Relaxed structures: Ni4AuAl3

One point defect at a time was put into Ni4AuAl3: Ni-on-Al antisite (site 3 of 3); Ni vacancy; Au vacancy. The perfect cell has 32 atoms. Its lattice was held, and the atoms relaxed.

Ni4AuAl3 (P4/mmm), relaxed in r2SCAN:
{"group": "P4/mmm", "cell": {"a": 3.908, "c": 6.431}, "sites": [["Al", "1b", 0, 0, 0.5], ["Al", "1c", 0.5, 0.5, 0], ["Al", "1d", 0.5, 0.5, 0.5], ["Au", "1a", 0, 0, 0], ["Ni", "4i", 0, 0.5, 0.2726]]}

A neutral Ni-on-Al antisite (site 3 of 3) in Ni4AuAl3 (P4/mmm), 32-atom cell, relaxed in r2SCAN:
{"group": "I4/mmm", "cell": {"a": 7.815, "c": 12.862}, "sites": [["Al", "2a", 0, 0, 0], ["Al", "4c", 0, 0.5, 0], ["Al", "4d", 0, 0.5, 0.25], ["Al", "4e", 0, 0, 0.2513], ["Al", "8h", 0.2439, 0.2439, 0.5], ["Au", "8f", 0.25, 0.25, 0.25], ["Ni", "2b", 0, 0, 0.5], ["Ni", "16n", 0, 0.2492, 0.1124], ["Ni", "16n", 0, 0.2517, 0.3842]]}

A neutral Ni-on-Al antisite (site 3 of 3) in Ni4AuAl3 (P4/mmm), 32-atom cell, relaxed in PBEsol:
{"group": "I4/mmm", "cell": {"a": 7.827, "c": 12.748}, "sites": [["Al", "2a", 0, 0, 0], ["Al", "4c", 0, 0.5, 0], ["Al", "4d", 0, 0.5, 0.25], ["Al", "4e", 0, 0, 0.2519], ["Al", "8h", 0.2437, 0.2437, 0.5], ["Au", "8f", 0.25, 0.25, 0.25], ["Ni", "2b", 0, 0, 0.5], ["Ni", "16n", 0, 0.2491, 0.1128], ["Ni", "16n", 0, 0.2517, 0.3839]]}

A neutral Ni vacancy in Ni4AuAl3 (P4/mmm), 32-atom cell, relaxed in r2SCAN:
{"group": "Imm2", "cell": {"a": 7.815, "b": 7.815, "c": 12.862}, "sites": [["Al", "4c", 0.2458, 0, 0.4938], ["Al", "4c", 0.2483, 0.5, 0.5023], ["Al", "4d", 0, 0.2476, 0.4955], ["Al", "4d", 0, 0.2503, 0.2505], ["Al", "4d", 0, 0.2505, 0.7508], ["Al", "4d", 0, 0.251, 0.0019], ["Au", "4c", 0.2388, 0, 0.2563], ["Au", "4c", 0.2474, 0, 0.7487], ["Ni", "2a", 0, 0, 0.1146], ["Ni", "2a", 0, 0, 0.6106], ["Ni", "2a", 0, 0, 0.8884], ["Ni", "2b", 0, 0.5, 0.1132], ["Ni", "2b", 0, 0.5, 0.3842], ["Ni", "2b", 0, 0.5, 0.6171], ["Ni", "2b", 0, 0.5, 0.8847], ["Ni", "8e", 0.2443, 0.2425, 0.887], ["Ni", "8e", 0.2469, 0.2499, 0.6134]]}

A neutral Ni vacancy in Ni4AuAl3 (P4/mmm), 32-atom cell, relaxed in PBEsol:
{"group": "Imm2", "cell": {"a": 7.827, "b": 7.827, "c": 12.748}, "sites": [["Al", "4c", 0.2451, 0, 0.4932], ["Al", "4c", 0.2481, 0.5, 0.5026], ["Al", "4d", 0, 0.2473, 0.4953], ["Al", "4d", 0, 0.2497, 0.2512], ["Al", "4d", 0, 0.2503, 0.7505], ["Al", "4d", 0, 0.2512, 0.002], ["Au", "4c", 0.2386, 0, 0.2564], ["Au", "4c", 0.2477, 0, 0.7485], ["Ni", "2a", 0, 0, 0.1149], ["Ni", "2a", 0, 0, 0.6111], ["Ni", "2a", 0, 0, 0.8879], ["Ni", "2b", 0, 0.5, 0.1135], ["Ni", "2b", 0, 0.5, 0.3838], ["Ni", "2b", 0, 0.5, 0.6179], ["Ni", "2b", 0, 0.5, 0.8842], ["Ni", "8e", 0.2441, 0.242, 0.8865], ["Ni", "8e", 0.2469, 0.2498, 0.6139]]}

A neutral Au vacancy in Ni4AuAl3 (P4/mmm), 32-atom cell, relaxed in r2SCAN:
{"group": "I4/mmm", "cell": {"a": 7.815, "c": 12.862}, "sites": [["Al", "4d", 0, 0.5, 0.25], ["Al", "4e", 0, 0, 0.2474], ["Al", "8f", 0.25, 0.25, 0.25], ["Al", "8h", 0.2438, 0.2438, 0], ["Au", "2b", 0, 0, 0.5], ["Au", "4c", 0, 0.5, 0], ["Ni", "16n", 0, 0.2471, 0.1327], ["Ni", "16n", 0, 0.2491, 0.3643]]}

A neutral Au vacancy in Ni4AuAl3 (P4/mmm), 32-atom cell, relaxed in PBEsol:
{"group": "I4/mmm", "cell": {"a": 7.827, "c": 12.748}, "sites": [["Al", "4d", 0, 0.5, 0.25], ["Al", "4e", 0, 0, 0.2476], ["Al", "8f", 0.25, 0.25, 0.25], ["Al", "8h", 0.2442, 0.2442, 0], ["Au", "2b", 0, 0, 0.5], ["Au", "4c", 0, 0.5, 0], ["Ni", "16n", 0, 0.2469, 0.1323], ["Ni", "16n", 0, 0.2492, 0.3649]]}
